Relaxed structures: CaC2

In CaC2, every Ca atom was replaced by Mg or Sr. Each began in the structure of CaC2, and the atoms and the lattice relaxed within its symmetry.

CaC2 (C2/m), relaxed in PBEsol (Quantum ESPRESSO):
{"group": "C2/m", "cell": {"a": 7.061, "b": 3.774, "c": 7.348, "beta": 106.86}, "sites": [["C", "4i", 0.0493, 0.5, 0.9408], ["C", "4i", 0.0805, 0, 0.5656], ["Ca", "4i", 0.2005, 0, 0.2466]]}

CaC2 (C2/m), relaxed in r2SCAN-L (VASP):
{"group": "C2/m", "cell": {"a": 7.123, "b": 3.799, "c": 7.377, "beta": 106.96}, "sites": [["C", "4i", 0.0483, 0.5, 0.9412], ["C", "4i", 0.0799, 0, 0.5646], ["Ca", "4i", 0.2021, 0, 0.2466]]}

MgC2 (C2/m), relaxed in PBEsol (Quantum ESPRESSO):
{"group": "C2/m", "cell": {"a": 6.538, "b": 3.404, "c": 6.64, "beta": 105.51}, "sites": [["C", "4i", 0.0593, 0.5, 0.9393], ["C", "4i", 0.0878, 0, 0.5684], ["Mg", "4i", 0.2057, 0, 0.2456]]}

MgC2 (C2/m), relaxed in r2SCAN-L (VASP):
{"group": "C2/m", "cell": {"a": 6.51, "b": 3.407, "c": 6.675, "beta": 105.61}, "sites": [["C", "4i", 0.0567, 0.5, 0.9377], ["C", "4i", 0.0874, 0, 0.5682], ["Mg", "4i", 0.2076, 0, 0.2461]]}

MgC2 (C2/m), relaxed in LDA (SIESTA):
{"group": "C2/m", "cell": {"a": 6.5, "b": 3.358, "c": 6.615, "beta": 105.55}, "sites": [["C", "4i", 0.0615, 0.5, 0.9392], ["C", "4i", 0.0896, 0, 0.5697], ["Mg", "4i", 0.2023, 0, 0.2448]]}

SrC2 (C2/m), relaxed in r2SCAN-L (VASP):
{"group": "C2/m", "cell": {"a": 7.592, "b": 4.076, "c": 7.788, "beta": 107.64}, "sites": [["C", "4i", 0.0439, 0.5, 0.9433], ["C", "4i", 0.0762, 0, 0.5611], ["Sr", "4i", 0.2051, 0, 0.2472]]}

SrC2 (C2/m), relaxed in LDA (SIESTA):
{"group": "C2/m", "cell": {"a": 7.456, "b": 3.997, "c": 7.711, "beta": 107.54}, "sites": [["C", "4i", 0.0457, 0.5, 0.9417], ["C", "4i", 0.0784, 0, 0.5637], ["Sr", "4i", 0.201, 0, 0.2472]]}

SrC2 (C2/m), held on the lattice of CaC2, relaxed in PBEsol (Quantum ESPRESSO):
{"group": "C2/m", "cell": {"a": 7.062, "b": 3.774, "c": 7.347, "beta": 106.86}, "sites": [["C", "4i", 0.0523, 0.5, 0.9441], ["C", "4i", 0.08, 0, 0.5653], ["Sr", "4i", 0.1925, 0, 0.2461]]}

SrC2 (C2/m), held on the lattice of CaC2, relaxed in r2SCAN (VASP):
{"group": "C2/m", "cell": {"a": 7.185, "b": 3.831, "c": 7.405, "beta": 107.06}, "sites": [["C", "4i", 0.0512, 0.5, 0.9453], ["C", "4i", 0.0787, 0, 0.5639], ["Sr", "4i", 0.1954, 0, 0.246]]}

SrC2 (C2/m), held on the lattice of CaC2, relaxed in r2SCAN-L (VASP):
{"group": "C2/m", "cell": {"a": 7.123, "b": 3.799, "c": 7.376, "beta": 106.96}, "sites": [["C", "4i", 0.0522, 0.5, 0.9453], ["C", "4i", 0.0793, 0, 0.5643], ["Sr", "4i", 0.194, 0, 0.2458]]}
